Relaxed structures: Sc4Zn3CdSn4

In Sc4Zn3CdSn4, every Cd atom was replaced by Mg, Cu or Ag. Each began in the structure of Sc4Zn3CdSn4, and the atoms and the lattice relaxed within its symmetry.

Sc4Zn3CdSn4 (Imm2), relaxed in r2SCAN (our DFT code):
{"group": "Imm2", "cell": {"a": 4.622, "b": 13.142, "c": 8.094}, "sites": [["Cd", "2b", 0, 0.5, 0.664], ["Sc", "4d", 0, 0.1272, 0.9895], ["Sc", "4d", 0, 0.373, 0.0079], ["Sn", "2a", 0, 0, 0.3468], ["Sn", "2b", 0, 0.5, 0.3241], ["Sn", "4d", 0, 0.2517, 0.6661], ["Zn", "2a", 0, 0, 0.6705], ["Zn", "4d", 0, 0.2436, 0.3338]]}

Sc4Zn3CdSn4 (Imm2), relaxed in N12 (VASP):
{"group": "Imm2", "cell": {"a": 4.62, "b": 12.805, "c": 8.052}, "sites": [["Cd", "2b", 0, 0.5, 0.6639], ["Sc", "4d", 0, 0.1267, 0.9925], ["Sc", "4d", 0, 0.3735, 0.0062], ["Sn", "2a", 0, 0, 0.3453], ["Sn", "2b", 0, 0.5, 0.3236], ["Sn", "4d", 0, 0.2501, 0.6663], ["Zn", "2a", 0, 0, 0.6703], ["Zn", "4d", 0, 0.2459, 0.3334]]}

Sc4Zn3CdSn4 (Imm2), relaxed in r2SCAN+D3(BJ) (our DFT code):
{"group": "Imm2", "cell": {"a": 4.599, "b": 13.017, "c": 8.036}, "sites": [["Cd", "2b", 0, 0.5, 0.6641], ["Sc", "4d", 0, 0.127, 0.9907], ["Sc", "4d", 0, 0.373, 0.007], ["Sn", "2a", 0, 0, 0.3463], ["Sn", "2b", 0, 0.5, 0.324], ["Sn", "4d", 0, 0.2513, 0.6662], ["Zn", "2a", 0, 0, 0.6705], ["Zn", "4d", 0, 0.2447, 0.3336]]}

Sc4Zn3CdSn4 (Imm2), relaxed in HSE06 (our DFT code):
{"group": "Imm2", "cell": {"a": 4.64, "b": 13.032, "c": 8.197}, "sites": [["Cd", "2b", 0, 0.5, 0.6641], ["Sc", "4d", 0, 0.1273, 0.9881], ["Sc", "4d", 0, 0.3732, 0.0088], ["Sn", "2a", 0, 0, 0.3464], ["Sn", "2b", 0, 0.5, 0.3253], ["Sn", "4d", 0, 0.2518, 0.6661], ["Zn", "2a", 0, 0, 0.6696], ["Zn", "4d", 0, 0.2436, 0.3343]]}

Sc4Zn3CdSn4 (Imm2), relaxed in LDA (CP2K):
{"group": "Imm2", "cell": {"a": 4.539, "b": 12.841, "c": 7.922}, "sites": [["Cd", "2b", 0, 0.5, 0.3362], ["Sc", "4d", 0, 0.1269, 0.0087], ["Sc", "4d", 0, 0.3729, 0.9937], ["Sn", "2a", 0, 0, 0.6531], ["Sn", "2b", 0, 0.5, 0.6768], ["Sn", "4d", 0, 0.2509, 0.3338], ["Zn", "2a", 0, 0, 0.329], ["Zn", "4d", 0, 0.2453, 0.6663]]}

Sc4MgZn3Sn4 (Imm2), relaxed in PBEsol (our DFT code):
{"group": "Imm2", "cell": {"a": 4.599, "b": 12.862, "c": 8.06}, "sites": [["Mg", "2b", 0, 0.5, 0.6662], ["Sc", "4d", 0, 0.1267, 0.9888], ["Sc", "4d", 0, 0.3743, 0.0089], ["Sn", "2a", 0, 0, 0.3427], ["Sn", "2b", 0, 0.5, 0.3285], ["Sn", "4d", 0, 0.2537, 0.6659], ["Zn", "2a", 0, 0, 0.6682], ["Zn", "4d", 0, 0.2464, 0.3336]]}

Sc4MgZn3Sn4 (Imm2), relaxed in HSE06 (our DFT code):
{"group": "Imm2", "cell": {"a": 4.642, "b": 13.009, "c": 8.16}, "sites": [["Mg", "2b", 0, 0.5, 0.6662], ["Sc", "4d", 0, 0.1268, 0.9888], ["Sc", "4d", 0, 0.3743, 0.009], ["Sn", "2a", 0, 0, 0.3418], ["Sn", "2b", 0, 0.5, 0.3294], ["Sn", "4d", 0, 0.2541, 0.6659], ["Zn", "2a", 0, 0, 0.6677], ["Zn", "4d", 0, 0.2457, 0.3338]]}

Sc4Zn3CuSn4 (Imm2), unstable to distortion according to a learned potential, relaxed in PBEsol (our DFT code):
{"group": "Imm2", "cell": {"a": 4.515, "b": 12.953, "c": 7.795}, "sites": [["Cu", "2b", 0, 0.5, 0.6694], ["Sc", "4d", 0, 0.1243, 0.9989], ["Sc", "4d", 0, 0.3766, 0.0008], ["Sn", "2a", 0, 0, 0.3272], ["Sn", "2b", 0, 0.5, 0.34], ["Sn", "4d", 0, 0.2518, 0.6666], ["Zn", "2a", 0, 0, 0.6649], ["Zn", "4d", 0, 0.2493, 0.3329]]}

Sc4Zn3CuSn4 (Imm2), unstable to distortion according to a learned potential, relaxed in HSE06 (our DFT code):
{"group": "Imm2", "cell": {"a": 4.565, "b": 13.16, "c": 7.877}, "sites": [["Cu", "2b", 0, 0.5, 0.6693], ["Sc", "4d", 0, 0.1243, 0.9999], ["Sc", "4d", 0, 0.3767, 0.9998], ["Sn", "2a", 0, 0, 0.3273], ["Sn", "2b", 0, 0.5, 0.34], ["Sn", "4d", 0, 0.2501, 0.6666], ["Zn", "2a", 0, 0, 0.6652], ["Zn", "4d", 0, 0.2487, 0.3329]]}

Sc4Zn3AgSn4 (Imm2), unstable to distortion according to a learned potential, relaxed in PBEsol (our DFT code):
{"group": "Imm2", "cell": {"a": 4.584, "b": 12.921, "c": 7.926}, "sites": [["Ag", "2b", 0, 0.5, 0.3337], ["Sc", "4d", 0, 0.1254, 0.0061], ["Sc", "4d", 0, 0.3746, 0.9948], ["Sn", "2a", 0, 0, 0.6617], ["Sn", "2b", 0, 0.5, 0.6703], ["Sn", "4d", 0, 0.2512, 0.3334], ["Zn", "2a", 0, 0, 0.332], ["Zn", "4d", 0, 0.2459, 0.6669]]}

Sc4Zn3AgSn4 (Imm2), unstable to distortion according to a learned potential, relaxed in N12 (VASP):
{"group": "Imm2", "cell": {"a": 4.594, "b": 12.819, "c": 7.948}, "sites": [["Ag", "2b", 0, 0.5, 0.6661], ["Sc", "4d", 0, 0.1255, 0.9935], ["Sc", "4d", 0, 0.3748, 0.0059], ["Sn", "2a", 0, 0, 0.3381], ["Sn", "2b", 0, 0.5, 0.3296], ["Sn", "4d", 0, 0.2514, 0.6666], ["Zn", "2a", 0, 0, 0.6678], ["Zn", "4d", 0, 0.2453, 0.3332]]}

Sc4Zn3AgSn4 (Imm2), unstable to distortion according to a learned potential, relaxed in r2SCAN+D3(BJ) (our DFT code):
{"group": "Imm2", "cell": {"a": 4.579, "b": 13.034, "c": 7.923}, "sites": [["Ag", "2b", 0, 0.5, 0.334], ["Sc", "4d", 0, 0.1254, 0.0062], ["Sc", "4d", 0, 0.3748, 0.9947], ["Sn", "2a", 0, 0, 0.6612], ["Sn", "2b", 0, 0.5, 0.6705], ["Sn", "4d", 0, 0.2507, 0.3335], ["Zn", "2a", 0, 0, 0.3318], ["Zn", "4d", 0, 0.2444, 0.6669]]}

Sc4Zn3AgSn4 (Imm2), unstable to distortion according to a learned potential, relaxed in HSE06 (our DFT code):
{"group": "Imm2", "cell": {"a": 4.632, "b": 13.127, "c": 8.005}, "sites": [["Ag", "2b", 0, 0.5, 0.3338], ["Sc", "4d", 0, 0.1255, 0.0055], ["Sc", "4d", 0, 0.375, 0.9953], ["Sn", "2a", 0, 0, 0.6621], ["Sn", "2b", 0, 0.5, 0.6699], ["Sn", "4d", 0, 0.2501, 0.3334], ["Zn", "2a", 0, 0, 0.332], ["Zn", "4d", 0, 0.2449, 0.6669]]}

Sc4Zn3AgSn4 (Imm2), unstable to distortion according to a learned potential, relaxed in LDA (CP2K):
{"group": "Imm2", "cell": {"a": 4.52, "b": 12.841, "c": 7.82}, "sites": [["Ag", "2b", 0, 0.5, 0.3341], ["Sc", "4d", 0, 0.1252, 0.0061], ["Sc", "4d", 0, 0.3746, 0.9949], ["Sn", "2a", 0, 0, 0.6606], ["Sn", "2b", 0, 0.5, 0.6712], ["Sn", "4d", 0, 0.2514, 0.3334], ["Zn", "2a", 0, 0, 0.3316], ["Zn", "4d", 0, 0.2458, 0.6668]]}
